Relaxed structures: PtS

In PtS, every S atom was replaced by O, Se or Te. Each began in the structure of PtS, and the atoms and the lattice relaxed within its symmetry.

PtO (P42/mmc), relaxed in r2SCAN (our DFT code):
{"group": "P4_2/mmc", "cell": {"a": 3.124, "c": 5.28}, "sites": [["O", "2e", 0, 0, 0.25], ["Pt", "2c", 0, 0.5, 0]]}

PtO (P42/mmc), relaxed in SCAN (VASP):
{"group": "P4_2/mmc", "cell": {"a": 3.105, "c": 5.289}, "sites": [["O", "2e", 0, 0, 0.25], ["Pt", "2c", 0, 0.5, 0]]}

PtSe (P42/mmc), relaxed in SCAN (VASP):
{"group": "P4_2/mmc", "cell": {"a": 3.638, "c": 6.355}, "sites": [["Pt", "2c", 0, 0.5, 0], ["Se", "2e", 0, 0, 0.25]]}

PtTe (P42/mmc), relaxed in SCAN (VASP):
{"group": "P4_2/mmc", "cell": {"a": 3.916, "c": 6.69}, "sites": [["Pt", "2c", 0, 0.5, 0], ["Te", "2e", 0, 0, 0.25]]}

PtTe (P42/mmc), relaxed in WC (SIESTA):
{"group": "P4_2/mmc", "cell": {"a": 3.9, "c": 6.964}, "sites": [["Pt", "2c", 0, 0.5, 0], ["Te", "2e", 0, 0, 0.25]]}

PtSe (P42/mmc), held on the lattice of PtS, relaxed in SCAN (VASP):
{"group": "P4_2/mmc", "cell": {"a": 3.467, "c": 6.045}, "sites": [["Pt", "2c", 0, 0.5, 0], ["Se", "2e", 0, 0, 0.25]]}
